Relaxed structures: Mo2SeTe3

In Mo2SeTe3, one Te atom in 12 (site 3 of 3) was replaced by Cl, As or Sb. All runs used one cell of 24 atoms, in which the atoms and the lattice relaxed.

Cl substituting for Te (site 3 of 3) in Mo2SeTe3 (P3m1), 1 in 12, relaxed in rev-vdW-DF2 (VASP):
{"group": "P3m1", "cell": {"a": 6.899, "c": 13.814}, "sites": [["Cl", "1a", 0, 0, 0.8879], ["Mo", "1a", 0, 0, 0.2384], ["Mo", "1c", "2/3", "1/3", 0.7574], ["Mo", "3d", 0.143, 0.2859, 0.7577], ["Mo", "3d", 0.5004, 0.0008, 0.2374], ["Se", "1c", "2/3", "1/3", 0.1204], ["Se", "3d", 0.1662, 0.3324, 0.1211], ["Te", "1a", 0, 0, 0.6048], ["Te", "1c", "2/3", "1/3", 0.3731], ["Te", "3d", 0.0051, 0.5026, 0.8874], ["Te", "3d", 0.0097, 0.5048, 0.6302], ["Te", "3d", 0.1675, 0.3349, 0.3722]]}

As substituting for Te (site 3 of 3) in Mo2SeTe3 (P3m1), 1 in 12, relaxed in rev-vdW-DF2 (VASP):
{"group": "P3m1", "cell": {"a": 6.907, "c": 13.706}, "sites": [["As", "1a", 0, 0, 0.8824], ["Mo", "1a", 0, 0, 0.2376], ["Mo", "1c", "2/3", "1/3", 0.758], ["Mo", "3d", 0.0003, 0.5001, 0.2369], ["Mo", "3d", 0.1614, 0.3228, 0.7578], ["Se", "1c", "2/3", "1/3", 0.1201], ["Se", "3d", 0.1659, 0.3319, 0.1197], ["Te", "1a", 0, 0, 0.6183], ["Te", "1c", "2/3", "1/3", 0.3729], ["Te", "3d", 0.0008, 0.5004, 0.6241], ["Te", "3d", 0.0015, 0.5008, 0.892], ["Te", "3d", 0.167, 0.3339, 0.373]]}

Sb substituting for Te (site 3 of 3) in Mo2SeTe3 (P3m1), 1 in 12, relaxed in rev-vdW-DF2 (VASP):
{"group": "P3m1", "cell": {"a": 6.931, "c": 13.737}, "sites": [["Mo", "1a", 0, 0, 0.2379], ["Mo", "1c", "2/3", "1/3", 0.7559], ["Mo", "3d", 0.1641, 0.3282, 0.7552], ["Mo", "3d", 0.5, 0, 0.2376], ["Sb", "1a", 0, 0, 0.8977], ["Se", "1c", "2/3", "1/3", 0.121], ["Se", "3d", 0.1663, 0.3326, 0.1211], ["Te", "1a", 0, 0, 0.6198], ["Te", "1c", "2/3", "1/3", 0.373], ["Te", "3d", 0.0005, 0.5003, 0.8895], ["Te", "3d", 0.0008, 0.5004, 0.6219], ["Te", "3d", 0.1668, 0.3336, 0.373]]}
